Relaxed structures: TaAsP

A uniaxial stress strained TaAsP along [010]. Positive strain is tensile. Indices refer to the conventional cell of the ordered crystal (P2/c). The atoms and the rest of the lattice relaxed, so that the only stress is the imposed one.

TaAsP (P2/c), relaxed in r2SCAN-L (VASP):
{"group": "P2/c", "cell": {"a": 7.67, "b": 6.749, "c": 9.16, "beta": 119.7}, "sites": [["As", "4g", 0.1072, 0.3733, 0.6562], ["As", "4g", 0.4717, 0.3728, 0.11], ["P", "4g", 0.1017, 0.1236, 0.1558], ["P", "4g", 0.4738, 0.1231, 0.6181], ["Ta", "4g", 0.1969, 0.3664, 0.4084], ["Ta", "4g", 0.1998, 0.1163, 0.9102]]}

TaAsP (P2/c), -1.6% uniaxial strain along [010], relaxed in r2SCAN (VASP):
{"group": "P2/c", "cell": {"a": 7.681, "b": 6.618, "c": 9.131, "beta": 119.47}, "sites": [["As", "4g", 0.1063, 0.3733, 0.6549], ["As", "4g", 0.4729, 0.3727, 0.1103], ["P", "4g", 0.1002, 0.1237, 0.1547], ["P", "4g", 0.4743, 0.1232, 0.6177], ["Ta", "4g", 0.1973, 0.3672, 0.4081], ["Ta", "4g", 0.2, 0.117, 0.91]]}

TaAsP (P2/c), -1.6% uniaxial strain along [010], relaxed in r2SCAN-L (VASP):
{"group": "P2/c", "cell": {"a": 7.691, "b": 6.642, "c": 9.174, "beta": 119.53}, "sites": [["As", "4g", 0.1072, 0.3733, 0.6558], ["As", "4g", 0.4725, 0.3728, 0.1106], ["P", "4g", 0.1016, 0.1237, 0.1555], ["P", "4g", 0.4742, 0.1232, 0.6183], ["Ta", "4g", 0.1971, 0.3669, 0.4083], ["Ta", "4g", 0.1999, 0.1166, 0.9101]]}

TaAsP (P2/c), -0.8% uniaxial strain along [010], relaxed in r2SCAN (VASP):
{"group": "P2/c", "cell": {"a": 7.671, "b": 6.672, "c": 9.125, "beta": 119.55}, "sites": [["As", "4g", 0.1063, 0.3733, 0.6552], ["As", "4g", 0.4725, 0.3727, 0.1101], ["P", "4g", 0.1003, 0.1237, 0.1549], ["P", "4g", 0.4742, 0.1232, 0.6176], ["Ta", "4g", 0.1972, 0.367, 0.4081], ["Ta", "4g", 0.1999, 0.1168, 0.91]]}

TaAsP (P2/c), -0.8% uniaxial strain along [010], relaxed in r2SCAN-L (VASP):
{"group": "P2/c", "cell": {"a": 7.68, "b": 6.696, "c": 9.167, "beta": 119.61}, "sites": [["As", "4g", 0.1072, 0.3733, 0.656], ["As", "4g", 0.4721, 0.3728, 0.1103], ["P", "4g", 0.1016, 0.1236, 0.1557], ["P", "4g", 0.474, 0.1232, 0.6182], ["Ta", "4g", 0.197, 0.3666, 0.4083], ["Ta", "4g", 0.1999, 0.1164, 0.9102]]}

TaAsP (P2/c), +0.8% uniaxial strain along [010], relaxed in r2SCAN (VASP):
{"group": "P2/c", "cell": {"a": 7.65, "b": 6.779, "c": 9.111, "beta": 119.7}, "sites": [["As", "4g", 0.1063, 0.3733, 0.6557], ["As", "4g", 0.4717, 0.3728, 0.1095], ["P", "4g", 0.1005, 0.1236, 0.1552], ["P", "4g", 0.4738, 0.1231, 0.6174], ["Ta", "4g", 0.197, 0.3665, 0.4082], ["Ta", "4g", 0.1998, 0.1165, 0.9101]]}

TaAsP (P2/c), +0.8% uniaxial strain along [010], relaxed in PBEsol (GPAW):
{"group": "P2/c", "cell": {"a": 7.604, "b": 6.693, "c": 9.083, "beta": 119.62}, "sites": [["As", "4g", 0.1093, 0.3733, 0.6562], ["As", "4g", 0.472, 0.3726, 0.1089], ["P", "4g", 0.1032, 0.1237, 0.1551], ["P", "4g", 0.4746, 0.1231, 0.6163], ["Ta", "4g", 0.196, 0.3665, 0.4078], ["Ta", "4g", 0.1987, 0.1163, 0.9097]]}

TaAsP (P2/c), +0.8% uniaxial strain along [010], relaxed in r2SCAN-L (VASP):
{"group": "P2/c", "cell": {"a": 7.659, "b": 6.804, "c": 9.152, "beta": 119.77}, "sites": [["As", "4g", 0.1073, 0.3733, 0.6565], ["As", "4g", 0.4712, 0.3728, 0.1097], ["P", "4g", 0.1018, 0.1236, 0.156], ["P", "4g", 0.4736, 0.1231, 0.6179], ["Ta", "4g", 0.1968, 0.3662, 0.4084], ["Ta", "4g", 0.1997, 0.1161, 0.9103]]}

TaAsP (P2/c), +1.6% uniaxial strain along [010], relaxed in r2SCAN (VASP):
{"group": "P2/c", "cell": {"a": 7.64, "b": 6.833, "c": 9.104, "beta": 119.77}, "sites": [["As", "4g", 0.1064, 0.3733, 0.6559], ["As", "4g", 0.4713, 0.3728, 0.1092], ["P", "4g", 0.1005, 0.1235, 0.1554], ["P", "4g", 0.4736, 0.1231, 0.6173], ["Ta", "4g", 0.1969, 0.3663, 0.4083], ["Ta", "4g", 0.1997, 0.1163, 0.9101]]}

TaAsP (P2/c), +1.6% uniaxial strain along [010], relaxed in r2SCAN-L (VASP):
{"group": "P2/c", "cell": {"a": 7.649, "b": 6.858, "c": 9.146, "beta": 119.86}, "sites": [["As", "4g", 0.1073, 0.3732, 0.6567], ["As", "4g", 0.4709, 0.3729, 0.1095], ["P", "4g", 0.1019, 0.1235, 0.1562], ["P", "4g", 0.4734, 0.1231, 0.6178], ["Ta", "4g", 0.1967, 0.366, 0.4085], ["Ta", "4g", 0.1996, 0.1159, 0.9103]]}

TaAsP (P2/c), +1.6% uniaxial strain along [010], other dimensions held, relaxed in r2SCAN (VASP):
{"group": "P2/c", "cell": {"a": 7.659, "b": 6.833, "c": 9.118, "beta": 119.64}, "sites": [["As", "4g", 0.1059, 0.3732, 0.6557], ["As", "4g", 0.4712, 0.3727, 0.1092], ["P", "4g", 0.1, 0.1236, 0.1553], ["P", "4g", 0.4733, 0.123, 0.6171], ["Ta", "4g", 0.1969, 0.3665, 0.4081], ["Ta", "4g", 0.1996, 0.1163, 0.91]]}

TaAsP (P2/c), +1.6% uniaxial strain along [010], other dimensions held, relaxed in PBEsol (GPAW):
{"group": "P2/c", "cell": {"a": 7.612, "b": 6.746, "c": 9.09, "beta": 119.51}, "sites": [["As", "4g", 0.1089, 0.3732, 0.6562], ["As", "4g", 0.4714, 0.3726, 0.1085], ["P", "4g", 0.1028, 0.1237, 0.1551], ["P", "4g", 0.4741, 0.1231, 0.616], ["Ta", "4g", 0.1959, 0.3663, 0.4076], ["Ta", "4g", 0.1986, 0.1161, 0.9096]]}

TaAsP (P2/c), +1.6% uniaxial strain along [010], other dimensions held, relaxed in r2SCAN-L (VASP):
{"group": "P2/c", "cell": {"a": 7.673, "b": 6.858, "c": 9.161, "beta": 119.68}, "sites": [["As", "4g", 0.1067, 0.3733, 0.6564], ["As", "4g", 0.4707, 0.3728, 0.1093], ["P", "4g", 0.1012, 0.1235, 0.1559], ["P", "4g", 0.4732, 0.123, 0.6177], ["Ta", "4g", 0.1967, 0.366, 0.4082], ["Ta", "4g", 0.1996, 0.116, 0.9101]]}
